Relaxed structures: Si5C

In Si5C, a fraction x of the Si atoms was replaced by Ge. Every composition used one cell of 6 atoms with 5 of these sites, and the atoms and the lattice relaxed.

Si5C (Imm2), relaxed in r2SCAN-L (VASP):
{"group": "Imm2", "cell": {"a": 3.555, "b": 10.79, "c": 5.087}, "sites": [["C", "2b", 0, 0.5, 0.7468], ["Si", "2a", 0, 0, 0.4467], ["Si", "4d", 0, 0.1638, 0.7476], ["Si", "4d", 0, 0.3552, 0.5307]]}

Si5C (Imm2), relaxed in LDA (CP2K):
{"group": "Imm2", "cell": {"a": 3.508, "b": 10.712, "c": 5.048}, "sites": [["C", "2b", 0, 0.5, 0.7484], ["Si", "2a", 0, 0, 0.4439], ["Si", "4d", 0, 0.1636, 0.746], ["Si", "4d", 0, 0.356, 0.5328]]}

Si3Ge2C (Imm2), relaxed in PBEsol (our DFT code):
{"group": "Imm2", "cell": {"a": 3.59, "b": 10.91, "c": 5.15}, "sites": [["C", "2b", 0, 0.5, 0.7489], ["Ge", "4d", 0, 0.1631, 0.7458], ["Si", "2a", 0, 0, 0.4378], ["Si", "4d", 0, 0.3578, 0.5359]]}

Si3Ge2C (Imm2), relaxed in HSE06 (our DFT code):
{"group": "Imm2", "cell": {"a": 3.603, "b": 10.924, "c": 5.155}, "sites": [["C", "2b", 0, 0.5, 0.7468], ["Ge", "4d", 0, 0.1635, 0.7473], ["Si", "2a", 0, 0, 0.4404], ["Si", "4d", 0, 0.3577, 0.5341]]}

Si2Ge3C (Imm2), relaxed in r2SCAN-L (VASP):
{"group": "Imm2", "cell": {"a": 3.688, "b": 11.124, "c": 5.247}, "sites": [["C", "2b", 0, 0.5, 0.7462], ["Ge", "2a", 0, 0, 0.4532], ["Ge", "4d", 0, 0.3522, 0.5262], ["Si", "4d", 0, 0.1642, 0.7491]]}

Si2Ge3C (Imm2), relaxed in LDA (CP2K):
{"group": "Imm2", "cell": {"a": 3.625, "b": 10.976, "c": 5.177}, "sites": [["C", "2b", 0, 0.5, 0.7464], ["Ge", "2a", 0, 0, 0.4516], ["Ge", "4d", 0, 0.3532, 0.5277], ["Si", "4d", 0, 0.1641, 0.7484]]}

SiGe4C (Cm), relaxed in r2SCAN (our DFT code):
{"group": "Cm", "cell": {"a": 12.369, "b": 3.709, "c": 5.281, "beta": 115.23}, "sites": [["C", "2a", 0.0005, 0.5, 0.7547], ["Ge", "2a", 0.0026, 0, 0.5526], ["Ge", "2a", 0.1447, 0.5, 0.1221], ["Ge", "2a", 0.3358, 0.5, 0.0876], ["Ge", "2a", 0.3524, 0, 0.8185], ["Si", "2a", 0.164, 0, 0.4145]]}

SiGe4C (Cm), relaxed in PBEsol (our DFT code):
{"group": "Cm", "cell": {"a": 12.355, "b": 3.698, "c": 5.277, "beta": 115.24}, "sites": [["C", "2a", 0.0005, 0.5, 0.7532], ["Ge", "2a", 0.0028, 0, 0.5551], ["Ge", "2a", 0.1441, 0.5, 0.1204], ["Ge", "2a", 0.3359, 0.5, 0.089], ["Ge", "2a", 0.3529, 0, 0.8173], ["Si", "2a", 0.1638, 0, 0.4151]]}

SiGe4C (Cm), relaxed in HSE06 (our DFT code):
{"group": "Cm", "cell": {"a": 12.369, "b": 3.702, "c": 5.281, "beta": 115.23}, "sites": [["C", "2a", 0.0005, 0.5, 0.7541], ["Ge", "2a", 0.0027, 0, 0.5537], ["Ge", "2a", 0.1442, 0.5, 0.1212], ["Ge", "2a", 0.3357, 0.5, 0.0877], ["Ge", "2a", 0.3529, 0, 0.8185], ["Si", "2a", 0.164, 0, 0.4149]]}

Ge5C (Imm2), relaxed in r2SCAN-L (VASP):
{"group": "Imm2", "cell": {"a": 3.759, "b": 11.323, "c": 5.354}, "sites": [["C", "2b", 0, 0.5, 0.2548], ["Ge", "2a", 0, 0, 0.5527], ["Ge", "4d", 0, 0.1639, 0.2511], ["Ge", "4d", 0, 0.3549, 0.4702]]}

Ge5C (Imm2), relaxed in LDA (CP2K):
{"group": "Imm2", "cell": {"a": 3.677, "b": 11.097, "c": 5.244}, "sites": [["C", "2b", 0, 0.5, 0.2546], ["Ge", "2a", 0, 0, 0.5532], ["Ge", "4d", 0, 0.1637, 0.2513], ["Ge", "4d", 0, 0.3549, 0.4698]]}
